Relaxed structures: Mg5S4Te

Films of Mg5S4Te with (100) faces were cut to different thicknesses. Each has the bulk's composition, and bare surfaces. Indices refer to the conventional cell of the ordered crystal (I-4m2). The in-plane lattice was held at the bulk's, and all atoms relaxed.

The (100) surface of Mg5S4Te (I-4m2), 4.1 Å film, relaxed in PBEsol (VASP):
20
Lattice="4.1344 0 0 0 28.5629 0 0 0 15.0669" pbc="T T F"
Te 0 21.383 5.449
S 0 5.407 6.384
Mg 0 3.075 6.572
S 0 9.721 6.614
Mg 2.067 22.016 7.108
Mg 2.067 10.731 7.153
S 0 27.361 7.346
S 2.067 2.301 7.424
Mg 0 19.519 7.372
Mg 0 14.16 7.525
Mg 2.067 28.442 7.542
S 0 16.583 7.643
Mg 2.067 5.238 7.695
S 2.067 13.08 7.721
Mg 0 25.012 7.914
Mg 0 7.735 7.959
Mg 2.067 17.356 8.495
S 2.067 24.002 8.453
S 2.067 19.688 8.683
Te 2.067 7.101 9.618

The (100) surface of Mg5S4Te (I-4m2), 6.2 Å film, relaxed in PBEsol (VASP):
30
Lattice="4.1344 0 0 0 28.5629 0 0 0 17.1338" pbc="T T F"
Te 0 21.333 6.095
S 0 3.999 6.458
S 0 10.376 6.499
S 0 15.822 6.464
S 0 27.155 6.469
Mg 2.067 5.142 6.773
Mg 2.067 16.938 6.836
Mg 2.067 22.849 6.828
Mg 2.067 28.277 6.836
Mg 2.067 11.504 6.855
S 2.067 1.408 8.567
Mg 0 2.763 8.567
Te 2.067 7.233 8.567
Mg 0 9.08 8.567
S 2.067 13.219 8.567
Mg 0 14.571 8.567
S 2.067 18.636 8.567
Mg 0 20.003 8.567
S 2.067 24.534 8.567
Mg 0 25.909 8.567
Mg 2.067 11.504 10.278
Mg 2.067 16.938 10.298
Mg 2.067 22.849 10.306
Mg 2.067 28.277 10.298
Mg 2.067 5.142 10.361
S 0 10.376 10.635
S 0 3.999 10.675
S 0 15.822 10.67
S 0 27.155 10.665
Te 0 21.333 11.039

The (100) surface of Mg5S4Te (I-4m2), 8.3 Å film, relaxed in PBEsol (VASP):
40
Lattice="4.1344 0 0 0 28.5629 0 0 0 19.2007" pbc="T T F"
S 0 10.479 6.128
S 0 3.852 6.27
Te 0 21.424 6.347
S 0 15.914 6.466
Mg 2.067 4.979 6.602
Mg 2.067 11.525 6.674
S 0 27.063 6.677
Mg 2.067 16.953 7.023
Mg 2.067 28.167 7.086
Mg 2.067 22.746 7.434
Mg 0 8.995 8.019
Te 2.067 7.193 8.222
Mg 0 2.74 8.415
Mg 0 14.464 8.393
S 2.067 13.126 8.471
Mg 0 19.889 8.626
S 2.067 1.429 8.661
S 2.067 18.551 8.832
Mg 0 25.877 8.772
S 2.067 24.544 9.04
S 0 10.262 10.16
S 0 4.27 10.369
Mg 2.067 11.595 10.429
S 0 15.711 10.539
Mg 2.067 5.607 10.574
S 0 27.408 10.73
Mg 2.067 0.183 10.807
Mg 2.067 17.021 10.786
Te 0 21.474 10.978
Mg 2.067 23.276 11.182
Mg 0 8.464 11.766
Mg 0 13.886 12.115
Mg 0 2.671 12.178
S 2.067 12.782 12.523
Mg 0 25.807 12.527
Mg 0 19.26 12.598
S 2.067 1.633 12.735
Te 2.067 7.142 12.854
S 2.067 18.134 12.931
S 2.067 24.761 13.073
